Relaxed structures: TiSnS3Se

One point defect at a time was put into TiSnS3Se: S vacancy (site 2 of 3); Sn-on-Se antisite; S interstitial. The perfect cell has 24 atoms. Its lattice was held, and the atoms relaxed.

TiSnS3Se (P3m1), relaxed in PBE+D3(BJ) (GPAW):
{"group": "P3m1", "cell": {"a": 3.554, "c": 11.532}, "sites": [["S", "1b", "1/3", "2/3", 0.8653], ["S", "1c", "2/3", "1/3", 0.1282], ["S", "1c", "2/3", "1/3", 0.6239], ["Se", "1b", "1/3", "2/3", 0.3745], ["Sn", "1a", 0, 0, 0.9966], ["Ti", "1a", 0, 0, 0.5116]]}

A neutral S vacancy (site 2 of 3) in TiSnS3Se (P3m1), 24-atom cell, spin-polarized, relaxed in PBE+D3(BJ) (GPAW):
{"group": "P3m1", "cell": {"a": 7.108, "c": 11.532}, "sites": [["S", "1a", 0, 0, 0.8693], ["S", "1b", "1/3", "2/3", 0.1321], ["S", "3d", 0.0038, 0.5019, 0.3741], ["S", "3d", 0.3293, 0.1647, 0.1347], ["S", "3d", 0.5021, 0.0043, 0.8713], ["Se", "1b", "1/3", "2/3", 0.6435], ["Se", "3d", 0.3239, 0.162, 0.6158], ["Sn", "1c", "2/3", "1/3", 0.0066], ["Sn", "3d", 0.1666, 0.3331, 0.0011], ["Ti", "1c", "2/3", "1/3", 0.4868], ["Ti", "3d", 0.1861, 0.3722, 0.498]]}

A neutral Sn-on-Se antisite in TiSnS3Se (P3m1), 24-atom cell, spin-polarized, relaxed in PBE+D3(BJ) (GPAW):
{"group": "P3m1", "cell": {"a": 7.108, "c": 11.532}, "sites": [["S", "1a", 0, 0, 0.125], ["S", "1c", "2/3", "1/3", 0.3709], ["S", "1c", "2/3", "1/3", 0.8631], ["S", "3d", 0.1625, 0.325, 0.3868], ["S", "3d", 0.1632, 0.3264, 0.8563], ["S", "3d", 0.5032, 0.0064, 0.1275], ["Se", "3d", 0.0022, 0.5011, 0.6313], ["Sn", "1a", 0, 0, 0.6845], ["Sn", "1b", "1/3", "2/3", 0.002], ["Sn", "3d", 0.3337, 0.1669, 0.994], ["Ti", "1b", "1/3", "2/3", 0.4927], ["Ti", "3d", 0.355, 0.1775, 0.4915]]}

A neutral S interstitial in TiSnS3Se (P3m1), 24-atom cell, relaxed in PBE+D3(BJ) (GPAW):
{"group": "P3m1", "cell": {"a": 7.108, "c": 11.532}, "sites": [["S", "1a", 0, 0, 0.6818], ["S", "1b", "1/3", "2/3", 0.3728], ["S", "1b", "1/3", "2/3", 0.8845], ["S", "1c", "2/3", "1/3", 0.1452], ["S", "3d", 0.1651, 0.3301, 0.1437], ["S", "3d", 0.3267, 0.1634, 0.37], ["S", "3d", 0.3381, 0.1691, 0.8818], ["Se", "1c", "2/3", "1/3", 0.6223], ["Se", "3d", 0.1934, 0.3869, 0.6268], ["Sn", "1a", 0, 0, 0.0104], ["Sn", "3d", 0.0001, 0.5001, 0.0152], ["Ti", "1a", 0, 0, 0.484], ["Ti", "3d", 0.506, 0.0119, 0.4782]]}
